Relaxed structures: Ta8CdRh23

A second Cd atom was put on Rh sites at different distances from the first, in Cd-doped TaRh3. All runs used one cell of 32 atoms, in which the atoms and the lattice relaxed.

Ta8CdRh23 (P4/mmm), relaxed in r2SCAN:
{"group": "P4/mmm", "cell": {"a": 7.791, "c": 7.687}, "sites": [["Cd", "1a", 0, 0, 0], ["Rh", "1b", 0, 0, 0.5], ["Rh", "1c", 0.5, 0.5, 0], ["Rh", "1d", 0.5, 0.5, 0.5], ["Rh", "2e", 0, 0.5, 0.5], ["Rh", "2f", 0, 0.5, 0], ["Rh", "8s", 0, 0.2524, 0.2517], ["Rh", "8t", 0.2503, 0.5, 0.2509], ["Ta", "4j", 0.2594, 0.2594, 0], ["Ta", "4k", 0.249, 0.249, 0.5]]}

Ta8CdRh23 (P4/mmm), relaxed in PBEsol:
{"group": "P4/mmm", "cell": {"a": 7.751, "c": 7.656}, "sites": [["Cd", "1a", 0, 0, 0], ["Rh", "1b", 0, 0, 0.5], ["Rh", "1c", 0.5, 0.5, 0], ["Rh", "1d", 0.5, 0.5, 0.5], ["Rh", "2e", 0, 0.5, 0.5], ["Rh", "2f", 0, 0.5, 0], ["Rh", "8s", 0, 0.2524, 0.2517], ["Rh", "8t", 0.2503, 0.5, 0.2508], ["Ta", "4j", 0.2589, 0.2589, 0], ["Ta", "4k", 0.2491, 0.2491, 0.5]]}

Ta4CdRh11 (Amm2), close pair, relaxed in r2SCAN:
{"group": "Amm2", "cell": {"a": 7.855, "b": 10.964, "c": 10.958}, "sites": [["Cd", "4d", 0, 0.127, 0.3762], ["Rh", "4c", 0.2501, 0, 0.7507], ["Rh", "4c", 0.2544, 0, 0.2495], ["Rh", "4d", 0, 0.1234, 0.8743], ["Rh", "4d", 0, 0.1248, 0.6274], ["Rh", "4d", 0, 0.1256, 0.121], ["Rh", "4e", 0.5, 0.1245, 0.8751], ["Rh", "4e", 0.5, 0.1248, 0.1244], ["Rh", "4e", 0.5, 0.1252, 0.3754], ["Rh", "4e", 0.5, 0.1258, 0.626], ["Rh", "8f", 0.2527, 0.2488, 0.0005], ["Ta", "4c", 0.2475, 0, 0.0015], ["Ta", "4c", 0.2682, 0, 0.5084], ["Ta", "8f", 0.2589, 0.2457, 0.7445]]}

Ta4CdRh11 (Amm2), close pair, relaxed in PBEsol:
{"group": "Amm2", "cell": {"a": 7.81, "b": 10.915, "c": 10.909}, "sites": [["Cd", "4e", 0.5, 0.1269, 0.1239], ["Rh", "4c", 0.2456, 0, 0.2507], ["Rh", "4c", 0.25, 0, 0.7493], ["Rh", "4d", 0, 0.1245, 0.625], ["Rh", "4d", 0, 0.1249, 0.3755], ["Rh", "4d", 0, 0.1252, 0.1246], ["Rh", "4d", 0, 0.1257, 0.8741], ["Rh", "4e", 0.5, 0.1234, 0.6257], ["Rh", "4e", 0.5, 0.1247, 0.8728], ["Rh", "4e", 0.5, 0.1256, 0.3788], ["Rh", "8f", 0.2473, 0.2489, 0.4994], ["Ta", "4c", 0.2328, 0, 0.9919], ["Ta", "4c", 0.2522, 0, 0.4987], ["Ta", "8f", 0.2416, 0.2459, 0.7551]]}

Ta4CdRh11 (P4/mmm), middle pair, relaxed in r2SCAN:
{"group": "P4/mmm", "cell": {"a": 7.862, "c": 3.817}, "sites": [["Cd", "1a", 0, 0, 0], ["Rh", "1c", 0.5, 0.5, 0], ["Rh", "2f", 0, 0.5, 0], ["Rh", "4m", 0, 0.2554, 0.5], ["Rh", "4o", 0.2507, 0.5, 0.5], ["Ta", "4j", 0.2585, 0.2585, 0]]}

Ta4CdRh11 (P4/mmm), middle pair, relaxed in PBEsol:
{"group": "P4/mmm", "cell": {"a": 7.818, "c": 3.805}, "sites": [["Cd", "1a", 0, 0, 0], ["Rh", "1c", 0.5, 0.5, 0], ["Rh", "2f", 0, 0.5, 0], ["Rh", "4m", 0, 0.2553, 0.5], ["Rh", "4o", 0.2506, 0.5, 0.5], ["Ta", "4j", 0.2581, 0.2581, 0]]}

Ta4CdRh11 (Ama2), far pair, relaxed in r2SCAN:
{"group": "Ama2", "cell": {"a": 7.86, "b": 10.948, "c": 10.965}, "sites": [["Cd", "4b", 0.25, 0.3733, 0.627], ["Rh", "4a", 0, 0, 0.2511], ["Rh", "4a", 0, 0, 0.7489], ["Rh", "4b", 0.25, 0.1224, 0.6246], ["Rh", "4b", 0.25, 0.1246, 0.3757], ["Rh", "4b", 0.25, 0.1257, 0.8741], ["Rh", "4b", 0.25, 0.1266, 0.1242], ["Rh", "4b", 0.25, 0.3752, 0.125], ["Rh", "4b", 0.25, 0.3754, 0.8773], ["Rh", "4b", 0.25, 0.3772, 0.3748], ["Rh", "8c", 0.0022, 0.2507, 0.9991], ["Ta", "4a", 0, 0, 0.4992], ["Ta", "4a", 0, 0, 0.9891], ["Ta", "8c", 0.0118, 0.254, 0.2554]]}

Ta4CdRh11 (Ama2), far pair, relaxed in PBEsol:
{"group": "Ama2", "cell": {"a": 7.814, "b": 10.9, "c": 10.916}, "sites": [["Cd", "4b", 0.25, 0.3734, 0.6267], ["Rh", "4a", 0, 0, 0.2511], ["Rh", "4a", 0, 0, 0.749], ["Rh", "4b", 0.25, 0.1226, 0.6247], ["Rh", "4b", 0.25, 0.1246, 0.3756], ["Rh", "4b", 0.25, 0.1256, 0.8743], ["Rh", "4b", 0.25, 0.1266, 0.1243], ["Rh", "4b", 0.25, 0.3752, 0.1249], ["Rh", "4b", 0.25, 0.3752, 0.8771], ["Rh", "4b", 0.25, 0.3769, 0.3746], ["Rh", "8c", 0.0022, 0.2507, 0.9991], ["Ta", "4a", 0, 0, 0.4993], ["Ta", "4a", 0, 0, 0.9899], ["Ta", "8c", 0.0109, 0.2539, 0.2551]]}
